Relaxed structures: InGa3Sb4

Films of InGa3Sb4 with (11-20) faces were cut to different thicknesses. Each has the bulk's composition, and bare surfaces. Indices refer to the conventional cell of the ordered crystal (R3m). On the cubic axes of the simpler crystal in which Ga and In aren't told apart, (11-20) is of the type {110}. The in-plane lattice was held at the bulk's, and all atoms relaxed.

The (11-20) surface of InGa3Sb4 (R3m), 4.5 Å film, relaxed in PBE:
16
Lattice="14.8284 -0.0001 0 -1.3495 7.6297 0 0 0 15.2367" pbc="T T F"
Sb 12.55 5.989 6.045
Sb 2.043 4.014 6.244
Sb 9.995 0.314 6.269
Sb 6.004 2.166 6.271
Ga 10.159 5.954 7.244
Ga 7.539 0.24 7.327
Ga 3.552 2.086 7.343
In -0.622 4.032 7.302
In 0.053 0.218 7.934
Ga 6.864 4.055 7.909
Ga 2.878 5.901 7.894
Ga 10.834 2.139 7.992
Sb 2.718 0.199 8.993
Sb 9.321 4.129 8.968
Sb 5.329 5.981 8.966
Sb 13.225 2.174 9.191

The (11-20) surface of InGa3Sb4 (R3m), 6.7 Å film, relaxed in PBE:
24
Lattice="14.8284 -0.0001 0 -1.3495 7.6297 0 0 0 17.4733" pbc="T T F"
Sb 12.647 6.267 6.095
Sb 10.088 0.499 6.293
Sb 6.126 2.401 6.308
Sb 2.208 4.323 6.284
In -0.588 4.034 6.827
Ga 7.529 0.226 7.001
Ga 3.557 2.124 7.003
Ga 10.143 5.939 6.956
Sb 2.695 0.237 8.737
Ga 10.559 1.624 8.737
Sb 13.23 2.17 8.737
Ga 6.63 3.559 8.737
Sb 9.319 4.081 8.737
Ga 2.653 5.437 8.737
Sb 5.332 5.982 8.737
In 13.301 7.303 8.737
Ga 7.529 0.226 10.472
Ga 3.557 2.124 10.47
Ga 10.143 5.939 10.517
In -0.588 4.034 10.647
Sb 10.088 0.499 11.18
Sb 6.126 2.401 11.165
Sb 2.208 4.323 11.189
Sb 12.647 6.267 11.379

The (11-20) surface of InGa3Sb4 (R3m), 8.9 Å film, relaxed in PBE:
32
Lattice="14.8284 -0.0001 0 -1.3495 7.6297 0 0 0 19.71" pbc="T T F"
Sb 12.618 6.226 5.96
Sb 10.077 0.493 6.303
Sb 6.136 2.401 6.299
Sb 2.218 4.329 6.284
In -0.567 4.118 6.931
Ga 10.178 5.983 7.03
Ga 7.546 0.277 7.131
Ga 3.6 2.186 7.112
In 13.372 7.446 8.46
Ga 10.636 1.754 8.637
Ga 6.691 3.678 8.626
Ga 2.693 5.559 8.648
Sb 2.725 0.317 8.803
Sb 13.284 2.25 8.822
Sb 9.355 4.157 8.809
Sb 5.358 6.048 8.85
Sb 10.029 0.342 10.901
Sb 6.033 2.233 10.86
Sb 2.051 4.132 10.907
Sb 12.61 6.065 10.887
Ga 3.368 1.744 11.062
Ga 9.961 5.568 11.073
Ga 6.016 7.493 11.084
In 14.047 3.631 11.25
Ga 6.871 4.092 12.579
Ga 2.926 6.001 12.598
Ga 10.852 2.168 12.68
In 0.108 0.304 12.779
Sb 2.893 0.514 13.426
Sb 9.403 4.308 13.407
Sb 5.461 6.216 13.411
Sb 13.293 2.411 13.75

The (11-20) surface of InGa3Sb4 (R3m), 11.2 Å film, relaxed in PBE:
40
Lattice="14.8284 -0.0001 0 -1.3495 7.6297 0 0 0 21.9466" pbc="T T F"
Sb 12.634 6.298 5.992
Sb 10.093 0.525 6.33
Sb 2.257 4.379 6.314
Sb 6.162 2.445 6.353
In -0.545 4.161 6.841
Ga 10.185 6.003 7.023
Ga 7.562 0.299 7.119
Ga 3.616 2.215 7.107
In 13.379 7.459 8.534
Ga 10.624 1.76 8.687
Sb 13.272 2.258 8.658
Ga 6.685 3.684 8.712
Ga 2.711 5.574 8.704
Sb 2.737 0.327 8.771
Sb 9.352 4.163 8.781
Sb 5.366 6.061 8.808
Sb 10.048 0.39 10.973
Ga 3.38 1.8 10.973
Sb 6.057 2.289 10.973
In 14.1 3.683 10.973
Sb 2.095 4.2 10.973
Ga 10.001 5.626 10.973
Sb 12.645 6.119 10.973
Ga 6.039 7.544 10.973
Sb 5.366 6.061 13.139
Sb 2.737 0.327 13.176
Ga 6.685 3.684 13.234
Sb 9.352 4.163 13.165
Ga 2.711 5.574 13.243
Ga 10.624 1.76 13.259
Sb 13.272 2.258 13.289
In 13.379 7.459 13.412
Ga 7.562 0.299 14.828
Ga 3.616 2.215 14.839
Ga 10.185 6.003 14.924
In -0.545 4.161 15.106
Sb 10.093 0.525 15.617
Sb 6.162 2.445 15.594
Sb 2.257 4.379 15.633
Sb 12.634 6.298 15.955
